Relaxed structures: SnGe7SeTe7

One point defect at a time was put into SnGe7SeTe7: Ge vacancy (site 4 of 7); Se-on-Ge antisite (site 7 of 7). The perfect cell has 32 atoms. Its lattice was held, and the atoms relaxed.

A neutral Ge vacancy (site 4 of 7) in SnGe7SeTe7 (P1), 32-atom cell, relaxed in PBEsol:
31
Lattice="7.0802 -2.0748 0.0367 -0.0095 -8.3317 -0.0088 2.5013 4.1537 -14.2424" pbc="T T T"
Ge 9.397 -2.072 -14.188
Ge 9.533 -6.247 -14.01
Te 7.707 -4.161 -13.258
Te 7.72 0.022 -13.27
Ge 5.397 -2.134 -12.412
Ge 5.408 2.142 -12.404
Se 3.833 -4.13 -11.729
Se 3.972 0.005 -11.531
Ge 8.937 -4.197 -10.676
Ge 8.863 -0.027 -10.667
Te 7.161 -6.253 -9.883
Te 7.17 -2.099 -9.873
Ge 5 -0.026 -9.073
Te 3.418 -6.205 -8.035
Te 3.433 -2.137 -8.031
Sn 1.426 -0.022 -7.238
Sn 8.284 -6.246 -7.125
Te 6.428 -0.033 -6.177
Te 6.418 -4.142 -6.138
Ge 4.397 -6.252 -5.367
Ge 4.397 -2.085 -5.241
Te 2.653 -4.166 -4.349
Te 2.645 0.002 -4.339
Ge 7.556 -4.147 -3.569
Ge 7.542 -8.356 -3.534
Te 5.862 -6.245 -2.583
Te 5.853 -2.07 -2.609
Ge 3.733 -8.344 -1.703
Ge 3.728 -4.162 -1.696
Te 1.984 -6.232 -0.884
Te 1.988 -2.087 -0.857

A neutral Se-on-Ge antisite (site 7 of 7) in SnGe7SeTe7 (P1), 32-atom cell, relaxed in PBEsol:
32
Lattice="7.0802 -2.0748 0.0367 -0.0095 -8.3317 -0.0088 2.5013 4.1537 -14.2424" pbc="T T T"
Ge 9.356 -2.085 -14.203
Te 7.606 -0.036 -13.318
Te 7.592 -4.177 -13.248
Ge 5.62 -2.083 -12.476
Ge 5.458 2.102 -12.415
Se 3.985 -4.207 -11.49
Se 3.946 0.007 -11.5
Ge 8.934 -4.149 -10.789
Ge 8.977 -0.043 -10.841
Te 7.242 -6.266 -9.865
Te 7.228 -2.089 -9.86
Ge 5.023 -0.006 -9.162
Ge 5.072 -4.201 -9.148
Te 3.432 -6.261 -8.037
Te 3.443 -2.104 -8.023
Sn 8.289 -6.243 -7.127
Sn 8.318 -2.101 -7.098
Te 6.406 -4.178 -6.075
Te 6.415 -0.001 -6.057
Ge 4.392 -6.298 -5.331
Ge 4.397 -2.046 -5.339
Te 2.661 -4.157 -4.313
Te 2.667 -0.018 -4.313
Ge 7.594 -8.308 -3.474
Ge 7.564 -4.163 -3.49
Te 5.864 -6.286 -2.573
Te 5.907 -1.996 -2.575
Se 3.74 -4.076 -1.885
Ge 3.645 -8.348 -1.692
Te 1.859 -6.33 -0.779
Te 1.789 -2.013 -0.754
Ge 7.047 -10.349 -0.04
